Cubic Tl3AsSe4 from first principles

Tl3AsSe4 was built from Tl3VSe4 (I-43m) by replacing V by Nb, then replacing Nb by As.

Structure relaxed by PBE in the program GPAW. Also run on that structure: the hybrid HSE06@PBE (GPAW). Relaxed separately: the machine-learned potential PET-OMat-S.

Computing times, on virtual CPUs of a shared server
Method | k-points | One run
PBE (GPAW) | 5×5×5 | 88 s on 2 CPUs
HSE06@PBE (GPAW) | 3×3×3 | 87 s on 2 CPUs
PET-OMat-S | n/a | under 1 s on 1 CPU
One run is the wall time to compute the 8-atom cell from scratch, at fixed geometry with those k-points, plus any analysis of its bands, orbitals and charges, which differs between methods.

A machine-learned potential finds that this structure, once disturbed, distorts and gains at least 13 meV per atom. The HSE06@PBE k-mesh misses a band edge, which was reached by a step of 0.43 eV along the PBE bands. Spin-orbit coupling is left out of the properties listed below, though the crystal holds Tl.

Cubic, I-43m (No. 217), with a = 7.999 Å
As 2a (0, 0, 0)
Se 8c (0.329, 0.329, 0.329)
Tl 6b (0, 0, 1/2)

Tl has 8 Se at 3.27 to 3.96 Å; As has 4 Se at 2.37 Å.

Method | Band gap (eV) | Formation energy (eV/atom) | Volume per atom (Å³)
PBE | 0.67 | −0.239 | 31.99
HSE06@PBE | 1.33 | n/a | n/a
PET-OMat-S | n/a | −0.260 | 32.44

In PBE the gap is indirect; the valence edge is mainly Se p and Tl s; the conduction edge is mainly Se p and As s.

At 0 K, PET-OMat-S finds almost no stiffness against one strain.